Relaxed structures: Mo2SeTe3

In Mo2SeTe3, every Mo atom was replaced by Sn or W. Each began in the structure of Mo2SeTe3, and the atoms and the lattice relaxed within its symmetry.

Sn2SeTe3 (P3m1), unstable to distortion according to a learned potential, relaxed in rev-vdW-DF2 (VASP):
{"group": "P3m1", "cell": {"a": 4.078, "c": 12.747}, "sites": [["Se", "1a", 0, 0, 0.8849], ["Sn", "1a", 0, 0, 0.2443], ["Sn", "1c", "2/3", "1/3", 0.7626], ["Te", "1a", 0, 0, 0.5848], ["Te", "1c", "2/3", "1/3", 0.1037], ["Te", "1c", "2/3", "1/3", 0.4196]]}

Sn2SeTe3 (P3m1), held on the lattice of Mo2SeTe3, relaxed in rev-vdW-DF2 (VASP):
{"group": "P3m1", "cell": {"a": 3.476, "c": 13.792}, "sites": [["Se", "1a", 0, 0, 0.9029], ["Sn", "1a", 0, 0, 0.2426], ["Sn", "1c", "2/3", "1/3", 0.7698], ["Te", "1a", 0, 0, 0.5976], ["Te", "1c", "2/3", "1/3", 0.0755], ["Te", "1c", "2/3", "1/3", 0.4116]]}
